Relaxed structures: PbSe

In PbSe at 1.5 GPa, every Pb atom was replaced by Mg, Cd or Sn. Each began in the structure of PbSe, and the atoms and the lattice relaxed at 1.5 GPa within its symmetry.

PbSe (P21/m), at 1.5 GPa, relaxed in PBEsol (our DFT code):
{"group": "P2_1/m", "cell": {"a": 5.95, "b": 4.104, "c": 10.01, "beta": 102.5}, "sites": [["Pb", "2e", 0.2157, 0.75, 0.4108], ["Pb", "2e", 0.2592, 0.25, 0.9127], ["Se", "2e", 0.0666, 0.25, 0.1669], ["Se", "2e", 0.2931, 0.25, 0.6193]]}

PbSe (P21/m), at 1.5 GPa, relaxed in LDA (VASP):
{"group": "P2_1/m", "cell": {"a": 5.902, "b": 4.128, "c": 9.806, "beta": 105.77}, "sites": [["Pb", "2e", 0.2113, 0.75, 0.4166], ["Pb", "2e", 0.2655, 0.25, 0.9262], ["Se", "2e", 0.0632, 0.25, 0.1716], ["Se", "2e", 0.3095, 0.25, 0.6313]]}

PbSe (P21/m), at 1.5 GPa, relaxed in HSE06 (our DFT code):
{"group": "P2_1/m", "cell": {"a": 6.047, "b": 4.1, "c": 10.291, "beta": 97.26}, "sites": [["Pb", "2e", 0.2257, 0.75, 0.4053], ["Pb", "2e", 0.2418, 0.25, 0.8951], ["Se", "2e", 0.0719, 0.25, 0.1616], ["Se", "2e", 0.2708, 0.25, 0.6022]]}

PbSe (P21/m), at 1.5 GPa, relaxed in HISS+SOC (our DFT code):
{"group": "P2_1/m", "cell": {"a": 6.029, "b": 4.064, "c": 10.243, "beta": 96.35}, "sites": [["Pb", "2e", 0.2279, 0.75, 0.4047], ["Pb", "2e", 0.2444, 0.25, 0.8969], ["Se", "2e", 0.0639, 0.25, 0.16], ["Se", "2e", 0.2659, 0.25, 0.5986]]}

MgSe (P21/m), at 1.5 GPa, relaxed in PBEsol (our DFT code):
{"group": "P2_1/m", "cell": {"a": 5.295, "b": 3.915, "c": 8.737, "beta": 92.6}, "sites": [["Mg", "2e", 0.1281, 0.25, 0.8749], ["Mg", "2e", 0.2442, 0.75, 0.4059], ["Se", "2e", 0.2114, 0.25, 0.1621], ["Se", "2e", 0.2646, 0.25, 0.604]]}

MgSe (P21/m), at 1.5 GPa, relaxed in LDA (VASP):
{"group": "P2_1/m", "cell": {"a": 5.243, "b": 3.877, "c": 8.659, "beta": 92.71}, "sites": [["Mg", "2e", 0.1294, 0.25, 0.8751], ["Mg", "2e", 0.244, 0.75, 0.4052], ["Se", "2e", 0.2117, 0.25, 0.1627], ["Se", "2e", 0.2647, 0.25, 0.6041]]}

MgSe (P21/m), at 1.5 GPa, relaxed in r2SCAN (our DFT code):
{"group": "P2_1/m", "cell": {"a": 5.342, "b": 3.955, "c": 8.745, "beta": 92.24}, "sites": [["Mg", "2e", 0.1205, 0.25, 0.8735], ["Mg", "2e", 0.2474, 0.75, 0.4077], ["Se", "2e", 0.2089, 0.25, 0.1597], ["Se", "2e", 0.2628, 0.25, 0.6035]]}

MgSe (P21/m), at 1.5 GPa, relaxed in HSE06 (our DFT code):
{"group": "P2_1/m", "cell": {"a": 5.36, "b": 3.952, "c": 8.727, "beta": 92.42}, "sites": [["Mg", "2e", 0.1204, 0.25, 0.8735], ["Mg", "2e", 0.2467, 0.75, 0.4081], ["Se", "2e", 0.2076, 0.25, 0.1606], ["Se", "2e", 0.264, 0.25, 0.6036]]}

MgSe (P21/m), at 1.5 GPa, relaxed in HISS+SOC (our DFT code):
{"group": "P2_1/m", "cell": {"a": 5.341, "b": 3.944, "c": 8.724, "beta": 92.37}, "sites": [["Mg", "2e", 0.1242, 0.25, 0.8734], ["Mg", "2e", 0.2478, 0.75, 0.4076], ["Se", "2e", 0.2053, 0.25, 0.1602], ["Se", "2e", 0.2632, 0.25, 0.6031]]}

CdSe (P21/m), at 1.5 GPa, relaxed in PBEsol (our DFT code):
{"group": "P2_1/m", "cell": {"a": 6.449, "b": 3.998, "c": 8.372, "beta": 93.72}, "sites": [["Cd", "2e", 0.0885, 0.25, 0.8436], ["Cd", "2e", 0.319, 0.75, 0.3764], ["Se", "2e", 0.2044, 0.25, 0.1483], ["Se", "2e", 0.2719, 0.25, 0.5847]]}

CdSe (P21/m), at 1.5 GPa, relaxed in LDA (VASP):
{"group": "P2_1/m", "cell": {"a": 6.255, "b": 3.973, "c": 8.305, "beta": 92.51}, "sites": [["Cd", "2e", 0.0733, 0.25, 0.8438], ["Cd", "2e", 0.3204, 0.75, 0.3745], ["Se", "2e", 0.2261, 0.25, 0.1402], ["Se", "2e", 0.2627, 0.25, 0.5813]]}

CdSe (P21/m), at 1.5 GPa, relaxed in r2SCAN (our DFT code):
{"group": "P2_1/m", "cell": {"a": 6.447, "b": 4.036, "c": 8.502, "beta": 93.7}, "sites": [["Cd", "2e", 0.0977, 0.25, 0.8497], ["Cd", "2e", 0.3107, 0.75, 0.3823], ["Se", "2e", 0.2, 0.25, 0.153], ["Se", "2e", 0.2746, 0.25, 0.5901]]}

CdSe (P21/m), at 1.5 GPa, relaxed in HSE06 (our DFT code):
{"group": "P2_1/m", "cell": {"a": 6.883, "b": 4.016, "c": 8.327, "beta": 94.3}, "sites": [["Cd", "2e", 0.1032, 0.25, 0.8459], ["Cd", "2e", 0.3149, 0.75, 0.3815], ["Se", "2e", 0.1751, 0.25, 0.16], ["Se", "2e", 0.2969, 0.25, 0.598]]}

CdSe (P21/m), at 1.5 GPa, relaxed in HISS+SOC (our DFT code):
{"group": "P2_1/m", "cell": {"a": 6.848, "b": 3.998, "c": 8.297, "beta": 94.46}, "sites": [["Cd", "2e", 0.1062, 0.25, 0.8473], ["Cd", "2e", 0.3129, 0.75, 0.3827], ["Se", "2e", 0.1723, 0.25, 0.1614], ["Se", "2e", 0.2985, 0.25, 0.5996]]}

SnSe (P21/m), at 1.5 GPa, relaxed in PBEsol (our DFT code):
{"group": "P2_1/m", "cell": {"a": 5.786, "b": 4.076, "c": 9.473, "beta": 99.39}, "sites": [["Se", "2e", 0.0363, 0.25, 0.1658], ["Se", "2e", 0.2771, 0.25, 0.605], ["Sn", "2e", 0.2183, 0.75, 0.4002], ["Sn", "2e", 0.274, 0.25, 0.9262]]}

SnSe (P21/m), at 1.5 GPa, relaxed in LDA (VASP):
{"group": "P2_1/m", "cell": {"a": 5.736, "b": 4.07, "c": 9.332, "beta": 100.28}, "sites": [["Se", "2e", 0.0347, 0.25, 0.1675], ["Se", "2e", 0.2808, 0.25, 0.6075], ["Sn", "2e", 0.2173, 0.75, 0.3994], ["Sn", "2e", 0.2784, 0.25, 0.9295]]}

SnSe (P21/m), at 1.5 GPa, relaxed in HSE06 (our DFT code):
{"group": "P2_1/m", "cell": {"a": 5.902, "b": 4.004, "c": 9.895, "beta": 92.0}, "sites": [["Se", "2e", 0.0407, 0.25, 0.1562], ["Se", "2e", 0.2518, 0.25, 0.5866], ["Sn", "2e", 0.232, 0.75, 0.3952], ["Sn", "2e", 0.2585, 0.25, 0.9058]]}
